Computed properties of Cd4Hg4TeS3Se4 (R3m)

Cd4Hg4TeS3Se4 was built from CdHgSSe (R3m; itself made from Cd2SeTe by substitution) by replacing 25% of the S by Te in an ordered pattern.

Structure relaxed by PBEsol in the program Quantum ESPRESSO. Relaxed separately: the machine-learned potential PET-OMAD-S.

Computing times, on virtual CPUs of a shared server
Method | k-points | One run
PBEsol (Quantum ESPRESSO) | 4×4×4 | 3.2 min on 8 CPUs
HSE06 (VASP) | 2×2×2 | not given
PET-OMAD-S | n/a | under 1 s on 1 CPU
One run is the wall time to compute the 16-atom cell from scratch, at fixed geometry with those k-points, plus any analysis of its bands, orbitals and charges, which differs between methods.

The formation energy's elemental references include the S8 molecule.

The crystal is trigonal (R3m). Its primitive cell in POSCAR format:
Cd4Hg4TeS3Se4
1.0
4.2973 7.4431 0
4.2973 -7.4431 0
-4.2973 2.481 -6.9921
Te S Se Cd Hg
1 3 4 4 4
Direct
0.3723 0.7446 0.1169
0.372 0.2472 0.1224
0.8752 0.7504 0.1224
0.8752 0.2472 0.1224
0.3747 0.7494 0.6275
0.3747 0.2528 0.6275
0.8761 0.7521 0.6282
0.8781 0.2528 0.6275
0.9787 0.4918 0.0048
0.0032 0.0063 0.0095
0.5131 0.4918 0.0048
0.5131 0.0262 0.0048
0.5034 0.0068 0.5102
0.4981 0.4942 0.4903
0.9961 0.9922 0.4903
0.9961 0.4942 0.4903

Formation energy (eV/atom): PBEsol gives −0.353, PET-OMAD-S gives −0.362
Volume per atom (Å³): PBEsol gives 27.96, PET-OMAD-S gives 27.83
Bulk modulus (GPa): PET-OMAD-S gives 51

It has no band gap in PBEsol. Local-orbital PBE in the program CP2K disagrees on the volume per atom, giving 29.93 Å³.

At 0 K, PET-OMAD-S finds no imaginary vibration at the zone centre. Its PBEsol energy of mixing from CdHgSSe and CdHgTeSe in the R3m structure is +7 meV/atom.